Magnetic moments of EuAgCu5 (Pnma)

The starting structure is that of CeAgCu5 (Pnma), with Ce replaced by Eu.

Method
VASP relaxed the atoms and the lattice in PBE+U, with PBE PAW potentials (Cu, Ag, Eu), a 520 eV cutoff, Gaussian smearing of 0.1 eV, U = 6 eV on Eu f and 3×5×3 k-points along the computed cell's own vectors. The spins are collinear and spin–orbit coupling is left out, so no moment has an orbital part. An atom's moment is the part within a sphere round it, so the atoms' moments needn't add up to the cell's. In a test, a search of spin orders like the one below ended with antiparallel spins for three in four known antiferromagnets, and with parallel ones for seven in eight ferromagnets.

Computing times, on virtual CPUs of a shared server
Method | k-points | Work | Runs | Total CPU time
PBE+U (VASP) | 3×5×3 | 1 cell of 28 atoms, relaxed | 7 | 41 h
A total includes any relaxation, mostly from another method's geometry, and further runs for band edges, spin states, other properties or references, whose cells and meshes can differ.

The PBE+U formation energy is against the pure elements, each relaxed by the same method, and has no fitted corrections. In a test on known compounds, such values lay typically 0.05 eV per atom from measured enthalpies, and over 0.18 in one case of ten. It doesn't show whether the crystal is stable against other compounds.

Structure
The crystal is orthorhombic (Pnma). Its 28-atom cell in fractional coordinates:
a, b, c = 8.473, 5.059, 10.58 Å; α, β, γ = 90°, 90°, 90°
Cu 0.3134 0.25 0.758
Cu 0.8134 0.25 0.742
Cu 0.6866 0.75 0.242
Cu 0.1866 0.75 0.258
Cu 0.0498 0.25 0.8896
Cu 0.5498 0.25 0.6104
Cu 0.9502 0.75 0.1104
Cu 0.4502 0.75 0.3896
Cu 0.4178 0.25 0.9845
Cu 0.9178 0.25 0.5155
Cu 0.5822 0.75 0.0155
Cu 0.0822 0.75 0.4845
Cu 0.9335 0.4993 0.3128
Cu 0.4335 0.0007 0.1872
Cu 0.0665 0.9993 0.6872
Cu 0.5665 0.5007 0.8128
Cu 0.0665 0.5007 0.6872
Cu 0.5665 0.9993 0.8128
Cu 0.9335 0.0007 0.3128
Cu 0.4335 0.4993 0.1872
Ag 0.6427 0.25 0.3637
Ag 0.1427 0.25 0.1363
Ag 0.3573 0.75 0.6363
Ag 0.8573 0.75 0.8637
Eu 0.7596 0.25 0.0634
Eu 0.2596 0.25 0.4366
Eu 0.2404 0.75 0.9366
Eu 0.7404 0.75 0.5634

Spin moments in μB, in the same order of atoms:
PBE+U: 0.00 0.00 0.00 0.00 0.00 0.00 0.00 0.00 0.00 0.00 0.00 0.00 0.00 0.00 0.00 0.00 0.00 0.00 0.00 0.00 0.00 0.00 0.00 0.00 6.70 6.70 −6.70 −6.70

Results
Net spin moment of the 28-atom cell: PBE+U gives 0.00 μB
Formation energy: PBE+U gives −0.075 eV/atom
Volume: PBE+U gives 16.20 Å³ per atom

In PBE+U the state given has antiparallel spins that cancel, and no gap or one of under 0.1 eV. Its spins started with sizes of 7 μB on Eu. The crystal was first relaxed from a start with parallel spins, and two other patterns of signs were then tried at that geometry. The lower lay 2 meV per atom of Eu below the first state, so it was relaxed in its turn and is the one given. The first had parallel spins, with a net moment of 28.29 μB for this cell. So small a difference leaves the true order open. The relaxation kept the symmetry of the atoms and their starting spins. Any distortions of under 0.02 Å were then averaged out.